Relaxed structures: La2PAs

Films of La2PAs with (110) faces were cut to different thicknesses. Each has the bulk's composition, and bare surfaces. Indices refer to the conventional cell of the ordered crystal (P4/mmm). On the cubic axes of the simpler crystal in which P and As aren't told apart, (110) is of the type {100}. The in-plane lattice was held at the bulk's, and all atoms relaxed.

The (110) surface of La2PAs (P4/mmm), 6.0 Å film, relaxed in r2SCAN (VASP):
8
Lattice="6.1323 0 0 0 6.1328 0 0 0 16.0226" pbc="T T F"
La 3.066 0 6.542
As 3.066 3.066 6.487
P 0 0 6.566
La 0 3.066 6.585
La 0 0 9.438
As 3.066 0 9.536
P 0 3.066 9.457
La 3.066 3.066 9.48

The (110) surface of La2PAs (P4/mmm), 6.0 Å film, relaxed in PBEsol (VASP):
8
Lattice="6.0427 0 0 0 6.0453 0 0 0 16.0226" pbc="T T F"
La 3.021 0 6.548
As 3.021 3.023 6.514
P 0 0 6.587
La 0 3.023 6.594
La 0 0 9.429
P 0 3.023 9.435
As 3.021 0 9.508
La 3.021 3.023 9.474

The (110) surface of La2PAs (P4/mmm), 9.1 Å film, relaxed in r2SCAN (VASP):
12
Lattice="6.1323 0 0 0 6.1328 0 0 0 19.0453" pbc="T T F"
P 0 0 6.538
La 3.066 0 6.516
As 3.066 3.066 6.45
La 0 3.066 6.576
La 0 0 9.523
As 3.066 0 9.523
P 0 3.066 9.523
La 3.066 3.066 9.523
P 0 0 12.507
La 3.066 0 12.529
La 0 3.066 12.469
As 3.066 3.066 12.595

The (110) surface of La2PAs (P4/mmm), 9.1 Å film, relaxed in PBEsol (VASP):
12
Lattice="6.0427 0 0 0 6.0453 0 0 0 19.0453" pbc="T T F"
As 3.021 3.023 6.495
P 0 0 6.579
La 3.021 0 6.551
La 0 3.023 6.614
La 0 0 9.523
As 3.021 0 9.523
P 0 3.023 9.523
La 3.021 3.023 9.523
La 0 3.023 12.431
P 0 0 12.466
La 3.021 0 12.495
As 3.021 3.023 12.551

The (110) surface of La2PAs (P4/mmm), 12.1 Å film, relaxed in r2SCAN (VASP):
16
Lattice="6.1323 0 0 0 6.1328 0 0 0 22.0679" pbc="T T F"
As 3.066 3.066 6.421
P 0 0 6.536
La 3.066 0 6.486
La 0 3.066 6.562
La 0 0 9.501
As 3.066 0 9.495
P 0 3.066 9.492
La 3.066 3.066 9.495
P 0 0 12.576
La 3.066 0 12.573
La 0 3.066 12.567
As 3.066 3.066 12.573
La 0 0 15.506
P 0 3.066 15.532
As 3.066 0 15.647
La 3.066 3.066 15.582

The (110) surface of La2PAs (P4/mmm), 12.1 Å film, relaxed in PBEsol (VASP):
16
Lattice="6.0427 0 0 0 6.0453 0 0 0 22.0679" pbc="T T F"
La 3.021 0 6.537
As 3.021 3.023 6.482
P 0 0 6.596
La 0 3.023 6.618
La 0 0 9.53
As 3.021 0 9.513
P 0 3.023 9.512
La 3.021 3.023 9.521
La 3.021 0 12.547
La 0 3.023 12.538
P 0 0 12.555
As 3.021 3.023 12.555
La 0 0 15.45
P 0 3.023 15.472
La 3.021 3.023 15.531
As 3.021 0 15.586
